Relaxed structures: PtGe

Films of PtGe with (001) faces were cut to different thicknesses. Each has the bulk's composition, and bare surfaces. The in-plane lattice was held at the bulk's, and all atoms relaxed.

The (001) surface of PtGe (Pnma), 6.0 Å film, relaxed in LDA (GPAW):
8
Lattice="5.6995 0 0 0 3.6698 0 0 0 17.9789" pbc="T T F"
Ge 4.274 0.917 6.432
Pt 2.937 2.752 7.613
Pt 5.612 2.752 7.613
Ge 1.424 0.917 8.22
Ge 4.275 2.752 9.759
Pt 0.087 0.917 10.366
Pt 2.763 0.917 10.366
Ge 1.426 2.752 11.547

The (001) surface of PtGe (Pnma), 9.1 Å film, relaxed in LDA (GPAW):
12
Lattice="5.6995 0 0 0 3.6698 0 0 0 21.003" pbc="T T F"
Ge 4.432 0.917 6.413
Pt 2.812 2.752 7.352
Pt 5.558 2.752 7.692
Ge 1.536 0.917 8.313
Ge 3.903 2.752 9.564
Pt 5.612 0.917 10.167
Pt 2.763 0.917 10.836
Ge 1.053 2.752 11.439
Ge 4.386 0.917 12.69
Pt 2.708 2.752 13.311
Pt 5.661 2.752 13.651
Ge 1.582 0.917 14.59

The (001) surface of PtGe (Pnma), 12.1 Å film, relaxed in LDA (GPAW):
16
Lattice="5.6995 0 0 0 3.6698 0 0 0 24.0271" pbc="T T F"
Ge 3.996 0.917 6.414
Pt 5.656 2.752 7.336
Pt 2.912 2.752 7.74
Ge 1.207 0.917 8.31
Ge 4.602 2.752 9.558
Pt 2.852 0.917 10.157
Pt 5.698 0.917 10.845
Ge 1.764 2.752 11.461
Ge 3.936 0.917 12.566
Pt 0.001 2.752 13.183
Pt 2.848 2.752 13.87
Ge 1.097 0.917 14.469
Ge 4.493 2.752 15.717
Pt 2.787 0.917 16.287
Pt 0.044 0.917 16.691
Ge 1.704 2.752 17.613
